Relaxed structures: TaPtAl2

A uniaxial stress strained TaPtAl2 along [001]. Positive strain is tensile. Indices refer to the conventional cell of the ordered crystal (Pmc21). The atoms and the rest of the lattice relaxed, so that the only stress is the imposed one.

TaPtAl2 (Pmc21), -2% uniaxial strain along [001], relaxed in PBEsol (VASP):
{"group": "Pmc2_1", "cell": {"a": 4.537, "b": 5.741, "c": 4.764}, "sites": [["Al", "2a", 0, 0.3797, 0.0842], ["Al", "2b", 0.5, 0.1509, 0.9244], ["Pt", "2b", 0.5, 0.3668, 0.4287], ["Ta", "2a", 0, 0.1199, 0.5627]]}

TaPtAl2 (Pmc21), -1% uniaxial strain along [001], relaxed in PBEsol (VASP):
{"group": "Pmc2_1", "cell": {"a": 4.533, "b": 5.704, "c": 4.813}, "sites": [["Al", "2a", 0, 0.3787, 0.0866], ["Al", "2b", 0.5, 0.1511, 0.9213], ["Pt", "2b", 0.5, 0.3679, 0.4282], ["Ta", "2a", 0, 0.1197, 0.564]]}

TaPtAl2 (Pmc21), +1% uniaxial strain along [001], relaxed in PBEsol (VASP):
{"group": "Pmc2_1", "cell": {"a": 4.517, "b": 5.647, "c": 4.91}, "sites": [["Al", "2a", 0, 0.3766, 0.0907], ["Al", "2b", 0.5, 0.1506, 0.915], ["Pt", "2b", 0.5, 0.3714, 0.4287], ["Ta", "2a", 0, 0.1195, 0.5656]]}

TaPtAl2 (Pmc21), +2% uniaxial strain along [001], relaxed in PBEsol (VASP):
{"group": "Pmc2_1", "cell": {"a": 4.505, "b": 5.626, "c": 4.959}, "sites": [["Al", "2a", 0, 0.3755, 0.0927], ["Al", "2b", 0.5, 0.1498, 0.9117], ["Pt", "2b", 0.5, 0.3737, 0.4298], ["Ta", "2a", 0, 0.1195, 0.5658]]}

TaPtAl2 (Pmc21), +2% uniaxial strain along [001], other dimensions held, relaxed in PBEsol (VASP):
{"group": "Pmc2_1", "cell": {"a": 4.526, "b": 5.672, "c": 4.959}, "sites": [["Al", "2a", 0, 0.376, 0.0927], ["Al", "2b", 0.5, 0.1509, 0.9119], ["Pt", "2b", 0.5, 0.3727, 0.4307], ["Ta", "2a", 0, 0.1193, 0.5647]]}
